Relaxed structures: LaBiFe2O6

The amount of Ti in LaBiFe2O6 was varied, by putting it in place of one Fe atom (site 2 of 2) in cells of 40 and 20 atoms. In each cell the atoms and the lattice relaxed.

Ti substituting for Fe (site 2 of 2) in LaBiFe2O6 (R3), 12.5% Ti, spin-polarized, relaxed in PBEsol (VASP):
{"group": "R3", "cell": {"a": 10.944, "c": 13.334}, "sites": [["Bi", "3a", 0, 0, 0.9869], ["Bi", "9b", 0.0063, 0.5022, 0.9883], ["Fe", "3a", 0, 0, 0.2201], ["Fe", "9b", 0.0012, 0.5002, 0.7128], ["Fe", "9b", 0.1663, 0.3335, 0.5534], ["La", "3a", 0, 0, 0.4693], ["La", "9b", 0.1721, 0.3447, 0.806], ["O", "9b", 0.0083, 0.7851, 0.9605], ["O", "9b", 0.0084, 0.7232, 0.4506], ["O", "9b", 0.0369, 0.878, 0.6266], ["O", "9b", 0.0573, 0.3887, 0.6378], ["O", "9b", 0.064, 0.164, 0.1242], ["O", "9b", 0.1112, 0.4442, 0.1268], ["O", "9b", 0.1697, 0.0477, 0.789], ["O", "9b", 0.1722, 0.1088, 0.2985], ["Ti", "3a", 0, 0, 0.7158]]}

Ti substituting for Fe (site 2 of 2) in LaBiFe2O6 (R3), 25% Ti, spin-polarized, relaxed in PBEsol (VASP):
20
Lattice="2.7548 4.7714 0 2.7548 -4.7714 0 2.7548 1.5905 -8.9382" pbc="T T T"
Ti 5.51 3.181 -8.287
O 3.117 0.037 -7.295
O 6.738 2.053 -7.295
O 3.919 2.681 -7.295
La 5.51 0 -6.94
Fe 2.755 1.59 -5.953
O 5.166 -1.545 -4.928
O 4.343 1.07 -4.928
O 4.265 5.247 -4.928
Bi 5.51 3.181 -4.558
Fe 5.51 0 -3.847
O 3.089 -3.155 -2.833
O 3.942 -0.519 -2.833
O 3.988 3.674 -2.833
La 2.755 1.59 -2.693
Fe 2.755 -1.59 -1.553
O 4.391 -2.056 -0.523
O 2.339 0.059 -0.523
O 4.288 1.996 -0.523
Bi 5.51 0 -0.219
